Relaxed structures: Ru2Cl3Br3

One point defect at a time was put into Ru2Cl3Br3: Cl vacancy (site 4 of 6); Br-on-Cl antisite (site 5 of 6). The perfect cell has 32 atoms. Its lattice was held, and the atoms relaxed.

A neutral Cl vacancy (site 4 of 6) in Ru2Cl3Br3 (Pm), 32-atom cell, relaxed in PBE+D3(BJ):
31
Lattice="5.7312 -6.2959 0 5.7312 6.2959 0 -5.7312 -0.1996 10.8572" pbc="T T T"
Br 3 0.499 0
Br 8.462 0.499 0
Br 5.731 -3.632 0.069
Ru 4.315 -1.617 0.125
Ru 7.147 -1.617 0.125
Cl 0 -0.663 1.567
Br 2.849 -2.555 1.797
Cl 5.731 -0.739 1.754
Br 2.882 3.741 1.797
Br 5.731 2.495 3.628
Br 5.731 -3.812 3.662
Cl 2.861 0.504 3.805
Cl 8.601 0.504 3.805
Cl 2.87 -2.954 5.43
Cl 0 -0.422 5.412
Cl 5.731 -0.411 5.391
Ru -1.432 1.457 5.425
Ru 1.432 1.457 5.425
Ru 4.301 1.466 5.409
Ru 7.162 1.466 5.409
Cl 2.861 3.342 5.43
Cl 0 -3.856 7.017
Cl 0 2.416 7.04
Br -2.881 0.438 7.174
Br 2.881 0.438 7.174
Br 2.719 -2.632 9.033
Br 3.012 3.664 9.033
Cl 5.731 -0.795 9.246
Ru -4.2 -1.736 10.842
Ru 4.2 -1.736 10.842
Br 0 2.583 10.761

A neutral Br-on-Cl antisite (site 5 of 6) in Ru2Cl3Br3 (Pm), 32-atom cell, relaxed in PBE+D3(BJ):
32
Lattice="5.7312 -6.2959 0 5.7312 6.2959 0 -5.7312 -0.1996 10.8572" pbc="T T T"
Ru 1.422 -1.54 0.003
Ru 4.309 -1.541 0.008
Ru 7.153 -1.541 0.008
Ru 10.04 -1.54 0.003
Br 2.866 0.492 0.057
Br 8.596 0.492 0.057
Cl 0 -0.63 1.657
Cl 5.731 -0.637 1.667
Br 2.863 -2.552 1.763
Br 2.868 3.744 1.763
Br 5.731 2.49 3.645
Br 5.731 -3.809 3.668
Cl 2.879 0.512 3.81
Cl 8.584 0.512 3.81
Cl 2.861 -2.949 5.444
Br 0 -0.57 5.407
Cl 5.731 -0.413 5.398
Ru -1.441 1.453 5.425
Ru 1.441 1.453 5.425
Ru 4.306 1.468 5.422
Ru 7.157 1.468 5.422
Cl 2.87 3.347 5.444
Cl 0 -3.87 7.044
Cl 0 2.409 7.034
Br -2.885 0.439 7.188
Br 2.885 0.439 7.188
Br 2.863 -2.693 9.08
Br 2.868 3.603 9.08
Cl 0 -0.774 9.236
Cl 5.731 -0.777 9.227
Br 0 -3.789 10.814
Br 0 2.508 10.804
